Crystal record: BaCaAs2 (P-62m)

BaCaAs2 was derived from CaAs (P-62m) by replacing 50% of the Ca by Ba in an ordered pattern.

How was it computed?
VASP relaxed the cell in r2SCAN, with PBE PAW potentials (Ca_sv, As, Ba_sv_GW), a 520 eV cutoff, Gaussian smearing of 0.1 eV. That geometry also served for the hybrid HSE06 (VASP). A copy was also relaxed with PBEsol (VASP) and the machine-learned potential PET-OMat-S.

Computing times, on virtual CPUs of a shared AMD EPYC server
Method | k-points | One run
r2SCAN (VASP) | 5×5×6 | not given
r2SCAN (GPAW) | 5×5×6 | 28 min on 8 CPUs
PBEsol (VASP) | 5×5×6 | not given
SCAN+rVV10 (VASP) | 5×5×6 | not given
SCAN (VASP) | 5×5×6 | not given
HSE06 (VASP) | 3×3×3 | not given
PET-OMat-S | n/a | under 1 s on 1 CPU
One run is the wall time to compute the 12-atom cell from scratch, at fixed geometry with those k-points, plus any analysis of its bands, orbitals and charges, which differs between methods.

Where are the atoms?
Hexagonal, P-62m (No. 189), with a = 8.259 Å, c = 6.396 Å
Ca 3f (0, 0.3147, 0)
Ba 3g (0, 0.6407, 1/2)
As 2e (0, 0, 0.293), 4h (1/3, 2/3, 0.193)

Ba has 6 As at 3.25 to 3.30 Å; Ca has 6 As at 3.09 to 3.20 Å.

What does the calculation predict?
Band gap (eV): r2SCAN gives 0.26, HSE06 gives 0.59, PBEsol gives 0.00
Formation energy (eV/atom): r2SCAN gives −1.265, PBEsol gives −1.055, PET-OMat-S gives −1.030
Volume per atom (Å³): r2SCAN gives 31.49, PBEsol gives 30.35, PET-OMat-S gives 31.95
Bulk modulus (GPa): PET-OMat-S gives 38

What is known of its stability?
At 0 K, PET-OMat-S finds no imaginary vibration in a supercell of 24 atoms. Its r2SCAN energy of mixing from CaAs and BaAs in the P-62m structure is +32 meV/atom.